Relaxed structures: LiTaO3

Superlattices of LiTaO3 and NaTaO3 were built with (0001) interfaces. Each has n planes of Li and then n of Na, and n was varied. Each stands free: its atoms and lattice relaxed, so the two kinds of layer share one in-plane lattice. The two pure crystals are given unstrained, in the same structure.

LiTaO3 (R3c), relaxed in SCAN (VASP):
{"group": "R3c", "cell": {"a": 5.124, "c": 13.805}, "sites": [["Li", "6a", 0, 0, 0.4965], ["O", "18b", 0.0104, 0.3797, 0.0457], ["Ta", "6a", 0, 0, 0.2795]]}

NaLiTa2O6 (R3), 1 + 1 superlattice, relaxed in HSE06 (our DFT code):
{"group": "R3", "cell": {"a": 5.342, "c": 13.754}, "sites": [["Li", "3a", 0, 0, 0.4912], ["Na", "3a", 0, 0, 0.0176], ["O", "9b", 0.0035, 0.6027, 0.5415], ["O", "9b", 0.01, 0.4292, 0.044], ["Ta", "3a", 0, 0, 0.2786], ["Ta", "3a", 0, 0, 0.7819]]}

NaLiTa2O6 (R3), 1 + 1 superlattice, relaxed in PBEsol (our DFT code):
{"group": "R3", "cell": {"a": 5.34, "c": 13.735}, "sites": [["Li", "3a", 0, 0, 0.5065], ["Na", "3a", 0, 0, 0.9817], ["O", "9b", 0.0643, 0.7271, 0.7923], ["O", "9b", 0.0947, 0.3433, 0.2901], ["Ta", "3a", 0, 0, 0.2177], ["Ta", "3a", 0, 0, 0.7211]]}

NaLiTa2O6 (R3), 1 + 1 superlattice, relaxed in r2SCAN (our DFT code):
{"group": "R3", "cell": {"a": 5.336, "c": 13.755}, "sites": [["Li", "3a", 0, 0, 0.5069], ["Na", "3a", 0, 0, 0.9839], ["O", "9b", 0.0633, 0.726, 0.7917], ["O", "9b", 0.0925, 0.3433, 0.2895], ["Ta", "3a", 0, 0, 0.2184], ["Ta", "3a", 0, 0, 0.7215]]}

NaLiTa2O6 (R3), 1 + 1 superlattice, relaxed in SCAN (VASP):
{"group": "R3", "cell": {"a": 5.317, "c": 13.76}, "sites": [["Li", "3a", 0, 0, 0.5074], ["Na", "3a", 0, 0, 0.986], ["O", "9b", 0.0613, 0.7238, 0.7909], ["O", "9b", 0.0906, 0.3435, 0.2887], ["Ta", "3a", 0, 0, 0.2195], ["Ta", "3a", 0, 0, 0.7226]]}

NaLiTa2O6 (R3), 2 + 2 superlattice, relaxed in HSE06 (our DFT code):
{"group": "R3", "cell": {"a": 5.34, "c": 27.466}, "sites": [["Li", "3a", 0, 0, 0.254], ["Li", "3a", 0, 0, 0.4994], ["Na", "3a", 0, 0, 0.7411], ["Na", "3a", 0, 0, 0.9921], ["O", "9b", 0.0044, 0.4009, 0.2285], ["O", "9b", 0.0062, 0.6095, 0.4796], ["O", "9b", 0.0073, 0.577, 0.9782], ["O", "9b", 0.0084, 0.4285, 0.7295], ["Ta", "3a", 0, 0, 0.1117], ["Ta", "3a", 0, 0, 0.3609], ["Ta", "3a", 0, 0, 0.6082], ["Ta", "3a", 0, 0, 0.8593]]}

NaLiTa2O6 (R3), 2 + 2 superlattice, relaxed in PBEsol (our DFT code):
{"group": "R3", "cell": {"a": 5.34, "c": 27.422}, "sites": [["Li", "3a", 0, 0, 0.5017], ["Li", "3a", 0, 0, 0.7471], ["Na", "3a", 0, 0, 0.0082], ["Na", "3a", 0, 0, 0.2595], ["O", "9b", 0.0614, 0.7213, 0.8535], ["O", "9b", 0.0645, 0.3378, 0.1045], ["O", "9b", 0.0946, 0.3422, 0.6035], ["O", "9b", 0.0956, 0.7551, 0.3547], ["Ta", "3a", 0, 0, 0.1409], ["Ta", "3a", 0, 0, 0.3921], ["Ta", "3a", 0, 0, 0.6394], ["Ta", "3a", 0, 0, 0.8883]]}

NaLiTa2O6 (R3), 2 + 2 superlattice, relaxed in r2SCAN (our DFT code):
{"group": "R3", "cell": {"a": 5.335, "c": 27.469}, "sites": [["Li", "3a", 0, 0, 0.2531], ["Li", "3a", 0, 0, 0.4988], ["Na", "3a", 0, 0, 0.7418], ["Na", "3a", 0, 0, 0.9928], ["O", "9b", 0.0044, 0.3966, 0.2285], ["O", "9b", 0.0068, 0.6129, 0.4795], ["O", "9b", 0.0072, 0.5804, 0.9783], ["O", "9b", 0.0088, 0.4258, 0.7295], ["Ta", "3a", 0, 0, 0.1118], ["Ta", "3a", 0, 0, 0.3608], ["Ta", "3a", 0, 0, 0.6083], ["Ta", "3a", 0, 0, 0.8595]]}

NaLiTa2O6 (R3), 2 + 2 superlattice, relaxed in SCAN (VASP):
{"group": "R3", "cell": {"a": 5.317, "c": 27.503}, "sites": [["Li", "3a", 0, 0, 0.2533], ["Li", "3a", 0, 0, 0.4997], ["Na", "3a", 0, 0, 0.744], ["Na", "3a", 0, 0, 0.9941], ["O", "9b", 0.0048, 0.3953, 0.2279], ["O", "9b", 0.0066, 0.6142, 0.479], ["O", "9b", 0.008, 0.5833, 0.9777], ["O", "9b", 0.0091, 0.4233, 0.7289], ["Ta", "3a", 0, 0, 0.1123], ["Ta", "3a", 0, 0, 0.3613], ["Ta", "3a", 0, 0, 0.6089], ["Ta", "3a", 0, 0, 0.8601]]}

NaTaO3 (R3c), relaxed in HSE06 (our DFT code):
{"group": "R3c", "cell": {"a": 5.49, "c": 13.625}, "sites": [["Na", "6a", 0, 0, 0.0233], ["O", "18b", 0.0023, 0.4403, 0.0366], ["Ta", "6a", 0, 0, 0.2798]]}

NaTaO3 (R3c), relaxed in SCAN (VASP):
{"group": "R3c", "cell": {"a": 5.461, "c": 13.658}, "sites": [["Na", "6a", 0, 0, 0.0163], ["O", "18b", 0.0039, 0.4328, 0.0395], ["Ta", "6a", 0, 0, 0.2781]]}
